Computed properties of SrCuMg2F8 (Cmmm)

This crystal was modelled from SrCuCo2F8 (Cmmm) by replacing Co by Fe, then replacing Fe by Mg.

Method
Structure relaxed by r2SCAN in the program VASP. Also run on that structure: the hybrid HSE06 (VASP). Relaxed separately: PBEsol (VASP) and the machine-learned potential MACE-MPA-0.

Computing times, on virtual CPUs of a shared Intel Xeon server
Method | k-points | One run
r2SCAN (VASP) | 7×7×6 | not given
PBEsol (VASP) | 7×7×6 | not given
HSE06 (VASP) | 4×4×3 | not given
MACE-MPA-0 | n/a | under 1 s on 1 CPU
PBEsol+DMFT (w2dynamics) | 8×8×6 | 9.2 min on 8 CPUs
One run is the wall time to compute the 12-atom cell from scratch, at fixed geometry with those k-points, plus any analysis of its bands, orbitals and charges, which differs between methods. DMFT's k-points and times are for primitive cells, which can have fewer atoms, and one run covers its bands and all the iterations of its loop.

The spins were started parallel, and another order may lie lower.

Structure
The crystal is orthorhombic (Cmmm). Its primitive cell in extended XYZ format, in Å:
12
Lattice="3.3722 -3.5844 0 3.3722 3.5844 0 0 0 6.4489" pbc="T T T"
F 3.372 -1.191 0
F 3.372 1.191 0
F 3.372 -1.322 3.224
F 3.372 1.322 3.224
F 1.402 0 1.874
F 5.343 0 4.575
F 5.343 0 1.874
F 1.402 0 4.575
Mg 3.372 0 1.728
Mg 3.372 0 4.72
Cu 0 0 3.224
Sr 0 0 0

Sr has 6 F at 2.34 to 2.39 Å; Mg has 6 F at 1.98 to 2.10 Å; Cu has 6 F at 1.95 to 2.26 Å.

Properties
Property | r2SCAN | HSE06 | PBEsol | MACE-MPA-0
Band gap (eV) | 1.09 | 4.56 | 0.20 | n/a
Formation energy (eV/atom) | −3.358 | n/a | −3.051 | n/a
Spin moment per atom (μB) | 0.08 | 0.08 | 0.08 | n/a
Volume per atom (Å³) | 12.99 | n/a | 13.06 | 13.75
Bulk modulus (GPa) | n/a | n/a | n/a | 65

In r2SCAN the valence edge is mainly Cu d; the conduction edge is mainly Cu d. The Bethe-Salpeter method HSE06+BSE in the program VASP has no result, as its attraction between an electron and a hole came out nearly as large as the gap, or larger. Dynamical mean-field theory (PBEsol+DMFT in w2dynamics; U = 9.4 eV and J = 0.98 eV on Cu d; a static U of 12 eV on F p) describes the paramagnet at 600 K. Such results depend on U and J, and a gap is typically 0.6 eV off. The paramagnet is an insulator, whose states are 73% Cu d just below the gap and 96% just above. It has a gap of about 6.9 eV and unscreened d moments of up to 1.0 μB.

Stability
At 0 K, MACE-MPA-0 finds no imaginary vibration in a supercell of 48 atoms.